Relaxed structures: Ta2W3C5

One point defect at a time was put into Ta2W3C5: W-on-Ta antisite; W vacancy (site 2 of 2). The perfect cell has 40 atoms. Its lattice was held, and the atoms relaxed.

Ta2W3C5 (P-6m2), relaxed in r2SCAN+rVV10:
{"group": "P-6m2", "cell": {"a": 2.953, "c": 14.247}, "sites": [["C", "1f", "2/3", "1/3", 0.5], ["C", "2i", "2/3", "1/3", 0.0981], ["C", "2i", "2/3", "1/3", 0.2931], ["Ta", "2g", 0, 0, 0.3993], ["W", "1a", 0, 0, 0], ["W", "2g", 0, 0, 0.1982]]}

A neutral W-on-Ta antisite in Ta2W3C5 (P-6m2), 40-atom cell, relaxed in r2SCAN:
{"group": "P3m1", "cell": {"a": 5.919, "c": 14.263}, "sites": [["C", "1a", 0, 0, 0.0988], ["C", "1a", 0, 0, 0.2919], ["C", "1a", 0, 0, 0.5015], ["C", "1a", 0, 0, 0.7063], ["C", "1a", 0, 0, 0.902], ["C", "3d", 0.0003, 0.5001, 0.902], ["C", "3d", 0.5004, 0.0007, 0.7068], ["C", "3d", 0.5004, 0.0008, 0.0984], ["C", "3d", 0.5012, 0.0024, 0.2947], ["C", "3d", 0.5014, 0.0029, 0.4978], ["Ta", "1c", "2/3", "1/3", 0.5997], ["Ta", "3d", 0.1655, 0.331, 0.3993], ["Ta", "3d", 0.1666, 0.3333, 0.6007], ["W", "1c", "2/3", "1/3", 0.0002], ["W", "1c", "2/3", "1/3", 0.1987], ["W", "1c", "2/3", "1/3", 0.399], ["W", "1c", "2/3", "1/3", 0.8017], ["W", "3d", 0.1664, 0.3328, 0.1985], ["W", "3d", 0.1666, 0.3333, 0.8017], ["W", "3d", 0.1667, 0.3335, 0.0001]]}

A neutral W-on-Ta antisite in Ta2W3C5 (P-6m2), 40-atom cell, relaxed in PBEsol:
{"group": "P3m1", "cell": {"a": 5.885, "c": 14.225}, "sites": [["C", "1a", 0, 0, 0.0989], ["C", "1a", 0, 0, 0.2922], ["C", "1a", 0, 0, 0.5012], ["C", "1a", 0, 0, 0.7062], ["C", "1a", 0, 0, 0.9019], ["C", "3d", 0.0003, 0.5001, 0.9019], ["C", "3d", 0.5003, 0.0007, 0.7066], ["C", "3d", 0.5004, 0.0007, 0.0985], ["C", "3d", 0.5014, 0.0027, 0.2949], ["C", "3d", 0.5017, 0.0034, 0.4979], ["Ta", "1c", "2/3", "1/3", 0.6], ["Ta", "3d", 0.1658, 0.3316, 0.3992], ["Ta", "3d", 0.1666, 0.3332, 0.6007], ["W", "1c", "2/3", "1/3", 0.0002], ["W", "1c", "2/3", "1/3", 0.1986], ["W", "1c", "2/3", "1/3", 0.399], ["W", "1c", "2/3", "1/3", 0.8017], ["W", "3d", 0.1664, 0.3328, 0.1985], ["W", "3d", 0.1667, 0.3333, 0.8018], ["W", "3d", 0.1668, 0.3335, 0.0001]]}

A neutral W-on-Ta antisite in Ta2W3C5 (P-6m2), 40-atom cell, relaxed in r2SCAN+rVV10:
{"group": "P3m1", "cell": {"a": 5.906, "c": 14.247}, "sites": [["C", "1a", 0, 0, 0.0988], ["C", "1a", 0, 0, 0.292], ["C", "1a", 0, 0, 0.5014], ["C", "1a", 0, 0, 0.7062], ["C", "1a", 0, 0, 0.902], ["C", "3d", 0.0003, 0.5001, 0.9019], ["C", "3d", 0.5004, 0.0007, 0.7067], ["C", "3d", 0.5004, 0.0008, 0.0984], ["C", "3d", 0.5012, 0.0024, 0.2948], ["C", "3d", 0.5014, 0.0029, 0.4978], ["Ta", "1c", "2/3", "1/3", 0.5998], ["Ta", "3d", 0.1655, 0.331, 0.3993], ["Ta", "3d", 0.1667, 0.3333, 0.6007], ["W", "1c", "2/3", "1/3", 0.0002], ["W", "1c", "2/3", "1/3", 0.1987], ["W", "1c", "2/3", "1/3", 0.399], ["W", "1c", "2/3", "1/3", 0.8017], ["W", "3d", 0.1664, 0.3328, 0.1985], ["W", "3d", 0.1666, 0.3333, 0.8017], ["W", "3d", 0.1667, 0.3335, 0.0001]]}

A neutral W vacancy (site 2 of 2) in Ta2W3C5 (P-6m2), 40-atom cell, relaxed in r2SCAN:
{"group": "P-6m2", "cell": {"a": 5.919, "c": 14.263}, "sites": [["C", "1b", 0, 0, 0.5], ["C", "2g", 0, 0, 0.093], ["C", "2g", 0, 0, 0.2954], ["C", "3k", 0.5011, 0.0022, 0.5], ["C", "6n", 0.0199, 0.51, 0.1014], ["C", "6n", 0.5003, 0.0006, 0.2902], ["Ta", "2i", "2/3", "1/3", 0.3976], ["Ta", "6n", 0.167, 0.334, 0.399], ["W", "2i", "2/3", "1/3", 0.19], ["W", "3j", 0.1749, 0.3499, 0], ["W", "6n", 0.1653, 0.3306, 0.197]]}

A neutral W vacancy (site 2 of 2) in Ta2W3C5 (P-6m2), 40-atom cell, relaxed in PBEsol:
{"group": "P-6m2", "cell": {"a": 5.885, "c": 14.225}, "sites": [["C", "1b", 0, 0, 0.5], ["C", "2g", 0, 0, 0.094], ["C", "2g", 0, 0, 0.2954], ["C", "3k", 0.5011, 0.0022, 0.5], ["C", "6n", 0.0196, 0.5098, 0.1013], ["C", "6n", 0.5006, 0.0012, 0.2907], ["Ta", "2i", "2/3", "1/3", 0.3974], ["Ta", "6n", 0.167, 0.334, 0.3989], ["W", "2i", "2/3", "1/3", 0.1903], ["W", "3j", 0.1735, 0.347, 0], ["W", "6n", 0.1654, 0.3309, 0.197]]}

A neutral W vacancy (site 2 of 2) in Ta2W3C5 (P-6m2), 40-atom cell, relaxed in r2SCAN+rVV10:
{"group": "P-6m2", "cell": {"a": 5.906, "c": 14.247}, "sites": [["C", "1b", 0, 0, 0.5], ["C", "2g", 0, 0, 0.093], ["C", "2g", 0, 0, 0.2954], ["C", "3k", 0.5011, 0.0022, 0.5], ["C", "6n", 0.0194, 0.5097, 0.1013], ["C", "6n", 0.5003, 0.0007, 0.2903], ["Ta", "2i", "2/3", "1/3", 0.3975], ["Ta", "6n", 0.167, 0.334, 0.399], ["W", "2i", "2/3", "1/3", 0.19], ["W", "3j", 0.1747, 0.3494, 0], ["W", "6n", 0.1653, 0.3306, 0.197]]}
